Relaxed structures: In2Ga2PAs3

Biaxial strain was applied to In2Ga2PAs3 in the (001) plane. Positive strain is tensile. Indices refer to the conventional cell of the ordered crystal (Pm). The atoms and the rest of the lattice relaxed, so that the only stress is the imposed one.

In2Ga2PAs3 (Pm), -1.2% biaxial strain in the (001) plane, relaxed in PBEsol (VASP):
{"group": "Pm", "cell": {"a": 5.728, "b": 4.054, "c": 8.327, "beta": 90.09}, "sites": [["As", "1a", 0.0234, 0, 0.9881], ["As", "1b", 0.483, 0.5, 0.7327], ["As", "1b", 0.5233, 0.5, 0.2651], ["Ga", "1a", 0.2416, 0, 0.7354], ["Ga", "1b", 0.7589, 0.5, 0.5087], ["In", "1a", 0.2434, 0, 0.2653], ["In", "1b", 0.7435, 0.5, 0.9909], ["P", "1a", 0.9829, 0, 0.5139]]}

In2Ga2PAs3 (Pm), -2.4% biaxial strain in the (001) plane, relaxed in PBEsol (VASP):
{"group": "Pm", "cell": {"a": 5.658, "b": 4.004, "c": 8.4, "beta": 90.08}, "sites": [["As", "1a", 0.0261, 0, 0.9881], ["As", "1b", 0.4846, 0.5, 0.7326], ["As", "1b", 0.5256, 0.5, 0.2649], ["Ga", "1a", 0.2403, 0, 0.7356], ["Ga", "1b", 0.7577, 0.5, 0.5084], ["In", "1a", 0.2407, 0, 0.2653], ["In", "1b", 0.741, 0.5, 0.991], ["P", "1a", 0.9841, 0, 0.5141]]}

In2Ga2PAs3 (Pm), -3.6% biaxial strain in the (001) plane, relaxed in PBEsol (VASP):
{"group": "Pm", "cell": {"a": 5.589, "b": 3.955, "c": 8.48, "beta": 90.09}, "sites": [["As", "1a", 0.029, 0, 0.9882], ["As", "1b", 0.4864, 0.5, 0.7327], ["As", "1b", 0.5283, 0.5, 0.2646], ["Ga", "1a", 0.2385, 0, 0.7359], ["Ga", "1b", 0.7561, 0.5, 0.5081], ["In", "1a", 0.2379, 0, 0.2653], ["In", "1b", 0.7383, 0.5, 0.991], ["P", "1a", 0.9855, 0, 0.5142]]}

In2Ga2PAs3 (Pm), -3.6% biaxial strain in the (001) plane, other dimensions held, relaxed in PBEsol (VASP):
{"group": "Pm", "cell": {"a": 5.589, "b": 3.955, "c": 8.262, "beta": 90.08}, "sites": [["As", "1a", 0.0267, 0, 0.9883], ["As", "1b", 0.4841, 0.5, 0.7317], ["As", "1b", 0.5262, 0.5, 0.2649], ["Ga", "1a", 0.2408, 0, 0.7358], ["Ga", "1b", 0.7588, 0.5, 0.5083], ["In", "1a", 0.24, 0, 0.266], ["In", "1b", 0.74, 0.5, 0.9902], ["P", "1a", 0.9834, 0, 0.5148]]}
